Relaxed structures: TlSe

Films of TlSe with (10-10) faces were cut to different thicknesses. Each has the bulk's composition, and bare surfaces. The in-plane lattice was held at the bulk's, and all atoms relaxed.

TlSe (P63/mmc), relaxed in PBE (GPAW):
{"group": "P6_3/mmc", "cell": {"a": 5.164, "c": 5.913}, "sites": [["Se", "2c", "1/3", "2/3", 0.25], ["Tl", "2d", "1/3", "2/3", 0.75]]}

The (10-10) surface of TlSe (P63/mmc), 4.5 Å film, relaxed in PBE (GPAW):
4
Lattice="5.1644 0 0 0 5.9127 0 0 0 14.4948" pbc="T T F"
Se 2.582 3.323 6.214
Tl 2.582 0.367 6.827
Tl 0 3.323 7.668
Se 0 0.367 8.281

The (10-10) surface of TlSe (P63/mmc), 9.0 Å film, relaxed in PBE (GPAW):
8
Lattice="5.1644 0 0 0 5.9127 0 0 0 18.979" pbc="T T F"
Se 2.582 3.323 6.484
Tl 2.582 0.367 6.666
Tl 0 3.323 7.901
Se 0 0.367 8.157
Se 0 3.323 10.822
Tl 0 0.367 11.078
Tl 2.582 3.323 12.313
Se 2.582 0.367 12.495

The (10-10) surface of TlSe (P63/mmc), 13.5 Å film, relaxed in PBE (GPAW):
12
Lattice="5.1644 0 0 0 5.9127 0 0 0 23.4633" pbc="T T F"
Se 2.582 3.323 6.392
Tl 2.582 0.367 6.638
Tl 0 3.323 7.906
Se 0 0.367 8.237
Tl 0 0.367 11.051
Se 0 3.323 11.145
Se 2.582 0.367 12.318
Tl 2.582 3.323 12.413
Se 2.582 3.323 15.226
Tl 2.582 0.367 15.557
Tl 0 3.323 16.825
Se 0 0.367 17.071

The (10-10) surface of TlSe (P63/mmc), 17.9 Å film, relaxed in PBE (GPAW):
16
Lattice="5.1644 0 0 0 5.9127 0 0 0 27.9476" pbc="T T F"
Se 2.582 3.323 6.441
Tl 2.582 0.367 6.616
Tl 0 3.323 7.923
Se 0 0.367 8.157
Tl 0 0.367 11.028
Se 0 3.323 11.031
Se 2.582 0.367 12.482
Tl 2.582 3.323 12.48
Tl 2.582 0.367 15.468
Se 2.582 3.323 15.466
Se 0 0.367 16.917
Tl 0 3.323 16.919
Se 0 3.323 19.79
Tl 0 0.367 20.024
Tl 2.582 3.323 21.332
Se 2.582 0.367 21.507
